Fe5Pd4Pt (P4/mmm)

Fe5Pd4Pt was derived from Fe5Co4Ni (P4/mmm; itself made from CoFe by substitution) by replacing Ni by Pt, then replacing Co by Pd.

Structure relaxed by PBEsol in a DFT program. Also run on that structure: r2SCAN. Relaxed separately: the machine-learned potential PET-OMat-S.

Computing times, on virtual CPUs of a shared Intel Xeon (Granite Rapids) server
Method | k-points | One run
PBEsol | 12×12×2 | 91 s on 4 CPUs
r2SCAN | 12×12×2 | 2.1 min on 4 CPUs
PET-OMat-S | n/a | under 1 s on 1 CPU
One run is the wall time to compute the 10-atom cell from scratch, at fixed geometry with those k-points, plus any analysis of its bands, orbitals and charges, which differs between methods.

The cell's proportions changed by 27% as it relaxed. The density of states is a broadened average over interpolated bands, and can be 20% or more from the value at the Fermi level itself. Bulk Fe5Pd4Pt was computed with parallel spins. At its relaxed geometry under PBEsol, the lower of two antiparallel starts ends within 15 meV per magnetic atom, so the true order is left open.

data_Fe5Pd4Pt
_symmetry_space_group_name_H-M 'P4/mmm'
_symmetry_Int_Tables_number 123
_cell_length_a 2.672
_cell_length_b 2.672
_cell_length_c 18.559
_cell_angle_alpha 90
_cell_angle_beta 90
_cell_angle_gamma 90
loop_
_atom_site_label
_atom_site_fract_x
_atom_site_fract_y
_atom_site_fract_z
Fe1 0 0 0.3996
Fe2 0 0 0.1997
Fe3 0 0 0
Pd1 0.5 0.5 0.2993
Pd2 0.5 0.5 0.0998
Pt1 0.5 0.5 0.5

Property | Method and value
Formation energy (eV/atom) | PBEsol gives −0.062, PET-OMat-S gives −0.097
Spin moment per atom (μB) | PBEsol gives 1.63, r2SCAN gives 1.73
Volume per atom (Å³) | PBEsol gives 13.25, PET-OMat-S gives 13.83
Bulk modulus (GPa) | PET-OMat-S gives 149
Density of states at E_F (states/eV per atom) | PBEsol gives 0.64, r2SCAN gives 0.57

It has no band gap in PBEsol, and the states at the Fermi level are mainly Fe d.

At 0 K, PET-OMat-S finds no imaginary vibration at the zone centre.